Relaxed structures: Ti3CAsN

In Ti3CAsN, one N atom in 8 was replaced by O, P or S. All runs used one cell of 48 atoms, in which the atoms and the lattice relaxed.

O substituting for N in Ti3CAsN (P-3m1), 1 in 8, relaxed in r2SCAN:
{"group": "P3m1", "cell": {"a": 6.3, "c": 16.666}, "sites": [["As", "1c", "2/3", "1/3", 0.2461], ["As", "1c", "2/3", "1/3", 0.7544], ["As", "3d", 0.1656, 0.3312, 0.7541], ["As", "3d", 0.1666, 0.3332, 0.246], ["C", "1a", 0, 0, 0.5758], ["C", "1b", "1/3", "2/3", 0.4239], ["C", "3d", 0.0001, 0.5, 0.5761], ["C", "3d", 0.3334, 0.1667, 0.4239], ["N", "1b", "1/3", "2/3", 0.0729], ["N", "3d", 0.0027, 0.5014, 0.9275], ["N", "3d", 0.3311, 0.1655, 0.0718], ["O", "1a", 0, 0, 0.9282], ["Ti", "1a", 0, 0, 0.1348], ["Ti", "1a", 0, 0, 0.359], ["Ti", "1b", "1/3", "2/3", 0.641], ["Ti", "1b", "1/3", "2/3", 0.8636], ["Ti", "1c", "2/3", "1/3", 0.0001], ["Ti", "1c", "2/3", "1/3", 0.5], ["Ti", "3d", 0.1667, 0.3333, 0.4999], ["Ti", "3d", 0.1732, 0.3464, 0.0016], ["Ti", "3d", 0.333, 0.1665, 0.6405], ["Ti", "3d", 0.3431, 0.1715, 0.8633], ["Ti", "3d", 0.5001, 0.0001, 0.3592], ["Ti", "3d", 0.5007, 0.0014, 0.1362]]}

O substituting for N in Ti3CAsN (P-3m1), 1 in 8, relaxed in PBEsol:
{"group": "P3m1", "cell": {"a": 6.226, "c": 16.655}, "sites": [["As", "1c", "2/3", "1/3", 0.2465], ["As", "1c", "2/3", "1/3", 0.754], ["As", "3d", 0.1658, 0.3315, 0.7536], ["As", "3d", 0.1667, 0.3333, 0.2463], ["C", "1a", 0, 0, 0.5751], ["C", "1b", "1/3", "2/3", 0.4247], ["C", "3d", 0.0001, 0.5001, 0.5753], ["C", "3d", 0.3334, 0.1667, 0.4246], ["N", "1b", "1/3", "2/3", 0.0724], ["N", "3d", 0.0021, 0.501, 0.9279], ["N", "3d", 0.3314, 0.1657, 0.0714], ["O", "1a", 0, 0, 0.9288], ["Ti", "1a", 0, 0, 0.1342], ["Ti", "1a", 0, 0, 0.3596], ["Ti", "1b", "1/3", "2/3", 0.6402], ["Ti", "1b", "1/3", "2/3", 0.8646], ["Ti", "1c", "2/3", "1/3", 0.0002], ["Ti", "1c", "2/3", "1/3", 0.5], ["Ti", "3d", 0.1666, 0.3333, 0.4999], ["Ti", "3d", 0.1724, 0.3448, 0.0015], ["Ti", "3d", 0.3332, 0.1666, 0.64], ["Ti", "3d", 0.3417, 0.1708, 0.864], ["Ti", "3d", 0.5001, 0.0001, 0.3598], ["Ti", "3d", 0.5007, 0.0014, 0.1355]]}

P substituting for N in Ti3CAsN (P-3m1), 1 in 8, relaxed in r2SCAN:
{"group": "P3m1", "cell": {"a": 6.367, "c": 16.683}, "sites": [["As", "1c", "2/3", "1/3", 0.2478], ["As", "1c", "2/3", "1/3", 0.7475], ["As", "3d", 0.1652, 0.3303, 0.2469], ["As", "3d", 0.1676, 0.3352, 0.7524], ["C", "1a", 0, 0, 0.5749], ["C", "1b", "1/3", "2/3", 0.4233], ["C", "3d", 0.3336, 0.1668, 0.4235], ["C", "3d", 0.5001, 0.0001, 0.5749], ["N", "1b", "1/3", "2/3", 0.0785], ["N", "3d", 0.003, 0.5015, 0.9276], ["N", "3d", 0.3398, 0.1699, 0.0759], ["P", "1a", 0, 0, 0.9254], ["Ti", "1a", 0, 0, 0.1342], ["Ti", "1a", 0, 0, 0.3597], ["Ti", "1b", "1/3", "2/3", 0.6388], ["Ti", "1b", "1/3", "2/3", 0.863], ["Ti", "1c", "2/3", "1/3", 0.0035], ["Ti", "1c", "2/3", "1/3", 0.4994], ["Ti", "3d", 0.0003, 0.5001, 0.3593], ["Ti", "3d", 0.1669, 0.3339, 0.4991], ["Ti", "3d", 0.1778, 0.3555, 0.0036], ["Ti", "3d", 0.3313, 0.1656, 0.6391], ["Ti", "3d", 0.3637, 0.1818, 0.8601], ["Ti", "3d", 0.501, 0.002, 0.1389]]}

P substituting for N in Ti3CAsN (P-3m1), 1 in 8, relaxed in PBEsol:
{"group": "P3m1", "cell": {"a": 6.294, "c": 16.657}, "sites": [["As", "1c", "2/3", "1/3", 0.248], ["As", "1c", "2/3", "1/3", 0.7469], ["As", "3d", 0.1652, 0.3303, 0.2473], ["As", "3d", 0.1676, 0.3352, 0.7522], ["C", "1a", 0, 0, 0.574], ["C", "1b", "1/3", "2/3", 0.4239], ["C", "3d", 0.3336, 0.1668, 0.4242], ["C", "3d", 0.5001, 0.0001, 0.5741], ["N", "1b", "1/3", "2/3", 0.0783], ["N", "3d", 0.0027, 0.5013, 0.9284], ["N", "3d", 0.3384, 0.1692, 0.0752], ["P", "1a", 0, 0, 0.9247], ["Ti", "1a", 0, 0, 0.1336], ["Ti", "1a", 0, 0, 0.3602], ["Ti", "1b", "1/3", "2/3", 0.638], ["Ti", "1b", "1/3", "2/3", 0.8645], ["Ti", "1c", "2/3", "1/3", 0.0033], ["Ti", "1c", "2/3", "1/3", 0.4992], ["Ti", "3d", 0.0003, 0.5001, 0.3598], ["Ti", "3d", 0.1669, 0.3338, 0.4991], ["Ti", "3d", 0.1773, 0.3546, 0.0042], ["Ti", "3d", 0.3313, 0.1657, 0.6384], ["Ti", "3d", 0.3658, 0.1829, 0.8607], ["Ti", "3d", 0.5012, 0.0024, 0.1382]]}

S substituting for N in Ti3CAsN (P-3m1), 1 in 8, relaxed in r2SCAN:
{"group": "P3m1", "cell": {"a": 6.351, "c": 16.734}, "sites": [["As", "1c", "2/3", "1/3", 0.248], ["As", "1c", "2/3", "1/3", 0.7471], ["As", "3d", 0.1653, 0.3305, 0.2473], ["As", "3d", 0.1674, 0.3347, 0.7522], ["C", "1a", 0, 0, 0.5745], ["C", "1b", "1/3", "2/3", 0.4233], ["C", "3d", 0.3336, 0.1668, 0.4236], ["C", "3d", 0.5001, 0.0002, 0.5747], ["N", "1b", "1/3", "2/3", 0.0783], ["N", "3d", 0.005, 0.5025, 0.9282], ["N", "3d", 0.3376, 0.1688, 0.0749], ["S", "1a", 0, 0, 0.9255], ["Ti", "1a", 0, 0, 0.1355], ["Ti", "1a", 0, 0, 0.3598], ["Ti", "1b", "1/3", "2/3", 0.6387], ["Ti", "1b", "1/3", "2/3", 0.8629], ["Ti", "1c", "2/3", "1/3", 0.003], ["Ti", "1c", "2/3", "1/3", 0.4992], ["Ti", "3d", 0.0002, 0.5001, 0.3594], ["Ti", "3d", 0.167, 0.3339, 0.4991], ["Ti", "3d", 0.1791, 0.3582, 0.0051], ["Ti", "3d", 0.3313, 0.1656, 0.6386], ["Ti", "3d", 0.3668, 0.1834, 0.8589], ["Ti", "3d", 0.5009, 0.0018, 0.1394]]}

S substituting for N in Ti3CAsN (P-3m1), 1 in 8, relaxed in PBEsol:
{"group": "P3m1", "cell": {"a": 6.274, "c": 16.725}, "sites": [["As", "1c", "2/3", "1/3", 0.2483], ["As", "1c", "2/3", "1/3", 0.7467], ["As", "3d", 0.1653, 0.3306, 0.2477], ["As", "3d", 0.1676, 0.3352, 0.7518], ["C", "1a", 0, 0, 0.5735], ["C", "1b", "1/3", "2/3", 0.4241], ["C", "3d", 0.3336, 0.1668, 0.4243], ["C", "3d", 0.5001, 0.0002, 0.5739], ["N", "1b", "1/3", "2/3", 0.0781], ["N", "3d", 0.0038, 0.5019, 0.9289], ["N", "3d", 0.3366, 0.1683, 0.0744], ["S", "1a", 0, 0, 0.9253], ["Ti", "1a", 0, 0, 0.1349], ["Ti", "1a", 0, 0, 0.3604], ["Ti", "1b", "1/3", "2/3", 0.6378], ["Ti", "1b", "1/3", "2/3", 0.8645], ["Ti", "1c", "2/3", "1/3", 0.0029], ["Ti", "1c", "2/3", "1/3", 0.4991], ["Ti", "3d", 0.0002, 0.5001, 0.36], ["Ti", "3d", 0.1669, 0.3338, 0.499], ["Ti", "3d", 0.1781, 0.3562, 0.0054], ["Ti", "3d", 0.3315, 0.1657, 0.6379], ["Ti", "3d", 0.3667, 0.1833, 0.8595], ["Ti", "3d", 0.5011, 0.0022, 0.1386]]}
